Cs4OBrI (I4mm)

Cs4OBrI was derived from Na4OBrI (I4mm) by replacing Na by K, then replacing K by Cs.

How was it computed?
r2SCAN: meta-GGA DFT (our DFT code), gave the structure
HSE06: hybrid DFT (our DFT code), at the r2SCAN geometry
PBEsol: plane-wave DFT (our DFT code), relaxed for itself
SevenNet-0: machine-learned potential, relaxed for itself

Computing times, on virtual CPUs of a shared AMD EPYC server
Method | k-points | One run
r2SCAN (our DFT code) | 5×5×5 | 54 s on 1 CPU
PBEsol (our DFT code) | 5×5×5 | 32 s on 1 CPU
r2SCAN+D3(BJ)-ATM (our DFT code) | 5×5×5 | 29 s on 1 CPU
SCAN+rVV10 (VASP) | 5×5×5 | not given
DD-RSH-CAM (VASP) | 3×3×3 | not given
HSE06 (our DFT code) | 3×3×3 | 98 s on 1 CPU
SevenNet-0 | n/a | under 1 s on 1 CPU
One run is the wall time to compute the 7-atom cell from scratch, at fixed geometry with those k-points, plus any analysis of its bands, orbitals and charges, which differs between methods. One run of DD-RSH-CAM (VASP) leaves out the run for its permittivity. Semilocal runs correct the energies, forces and stresses of HSE06 (our DFT code) for a coarse k-mesh, and a single run's time leaves them out.

Spin-orbit coupling is left out of the properties listed below, though the crystal holds I. The formation energy's elemental references include the Br2 molecule and the I2 molecule. The HSE06 k-mesh is coarse, which can put its gap about 0.05 eV off.

Where are the atoms?
data_Cs4OBrI
_symmetry_space_group_name_H-M 'I4mm'
_symmetry_Int_Tables_number 107
_cell_length_a 5.835
_cell_length_b 5.835
_cell_length_c 18.665
_cell_angle_alpha 90
_cell_angle_beta 90
_cell_angle_gamma 90
loop_
_atom_site_label
_atom_site_fract_x
_atom_site_fract_y
_atom_site_fract_z
O1 0 0 0.8524
Cs1 0 0 0.0015
Cs2 0 0 0.703
Cs3 0 0.5 0.3579
Br1 0 0 0.4904
I1 0 0 0.2117

What does the calculation predict?
Property | r2SCAN | HSE06 | PBEsol | SevenNet-0
Band gap (eV) | 1.22 | 1.92 | 0.89 | n/a
Formation energy (eV/atom) | −1.638 | n/a | −1.491 | −1.455
Volume per atom (Å³) | 45.39 | n/a | 43.44 | 45.81
Harmonic-mean electron mass (m_e) | 0.400 | 0.391 | 0.369 | n/a
Harmonic-mean hole mass (m_e) | n/a | 1.05 | n/a | n/a
Highest TO phonon at Γ (cm⁻¹) | 206 | n/a | 206 | 128

In r2SCAN the gap is direct; the valence edge is mainly O p. The hybrid DD-RSH-CAM in the program VASP disagrees on the band gap, giving 3.82 eV.

What is known of its stability?
At 0 K, r2SCAN finds a vibration that is very soft or unstable.